Relaxed structures: Cd2ZnSeTe2

Films of Cd2ZnSeTe2 with (010) faces were cut to different thicknesses. Each has the bulk's composition, and bare surfaces. Indices refer to the conventional cell of the ordered crystal (Imm2). On the tetragonal axes of the simpler crystal in which Se and Te aren't told apart, (010) is of the type {100}. The in-plane lattice was held at the bulk's, and all atoms relaxed.

The (010) surface of Cd2ZnSeTe2 (Imm2), 4.3 Å film, relaxed in LDA:
12
Lattice="18.4334 0 0 0 4.3169 0 0 0 15.1744" pbc="T T F"
Te 4.442 0 6.038
Te 16.791 0 6.128
Se 10.356 0 6.611
Cd 3.19 2.158 7.096
Cd 15.627 2.158 7.295
Zn 9.504 2.158 7.411
Zn 0.287 0 7.764
Cd 6.41 0 7.879
Cd 12.406 0 8.078
Se 1.139 2.158 8.564
Te 7.574 2.158 9.046
Te 13.658 2.158 9.136

The (010) surface of Cd2ZnSeTe2 (Imm2), 6.5 Å film, relaxed in LDA:
18
Lattice="18.4334 0 0 0 4.3169 0 0 0 17.3488" pbc="T T F"
Te 4.553 0 6.219
Te 17.201 0 6.335
Se 10.531 0 6.414
Cd 3.131 2.158 6.993
Zn 9.542 2.158 6.979
Cd 15.715 2.158 6.981
Cd 5.846 0 8.674
Cd 11.817 0 8.674
Zn 18.331 0 8.674
Se 1.195 2.158 8.674
Te 7.618 2.158 8.674
Te 13.574 2.158 8.674
Cd 3.131 2.158 10.356
Zn 9.542 2.158 10.37
Cd 15.715 2.158 10.368
Se 10.531 0 10.934
Te 17.201 0 11.014
Te 4.553 0 11.13

The (010) surface of Cd2ZnSeTe2 (Imm2), 8.7 Å film, relaxed in LDA:
24
Lattice="18.4334 0 0 0 4.3169 0 0 0 19.5232" pbc="T T F"
Te 4.388 0 6.172
Se 10.532 0 6.306
Te 17.309 0 6.358
Zn 9.604 2.158 6.968
Cd 15.872 2.158 7.128
Cd 3.114 2.158 7.197
Cd 5.979 0 8.398
Cd 11.979 0 8.44
Zn 18.417 0 8.677
Te 7.701 2.158 8.68
Te 13.687 2.158 8.729
Se 1.235 2.158 8.918
Se 10.452 0 10.605
Te 4.47 0 10.794
Te 16.918 0 10.843
Zn 9.201 2.158 10.846
Cd 2.763 2.158 11.083
Cd 15.195 2.158 11.126
Cd 12.33 0 12.326
Cd 6.656 0 12.396
Zn 0.387 0 12.556
Se 1.315 2.158 13.218
Te 8.093 2.158 13.165
Te 13.604 2.158 13.351

The (010) surface of Cd2ZnSeTe2 (Imm2), 10.9 Å film, relaxed in LDA:
30
Lattice="18.4334 0 0 0 4.3169 0 0 0 21.6977" pbc="T T F"
Te 4.541 0 6.186
Te 17.268 0 6.327
Se 10.609 0 6.415
Zn 9.66 2.158 7.01
Cd 15.818 2.158 7.041
Cd 3.209 2.158 7.117
Cd 6.022 0 8.498
Zn 0.001 0 8.626
Te 13.642 2.158 8.649
Cd 11.916 0 8.656
Se 1.251 2.158 8.748
Te 7.745 2.158 8.697
Te 4.51 0 10.849
Se 10.466 0 10.849
Te 17.039 0 10.849
Cd 2.792 2.158 10.849
Zn 9.188 2.158 10.849
Cd 15.311 2.158 10.849
Se 1.251 2.158 12.95
Cd 11.916 0 13.042
Te 7.745 2.158 13.001
Te 13.642 2.158 13.048
Zn 0.001 0 13.071
Cd 6.022 0 13.2
Cd 3.209 2.158 14.581
Zn 9.66 2.158 14.688
Cd 15.818 2.158 14.657
Se 10.609 0 15.283
Te 17.268 0 15.371
Te 4.541 0 15.512
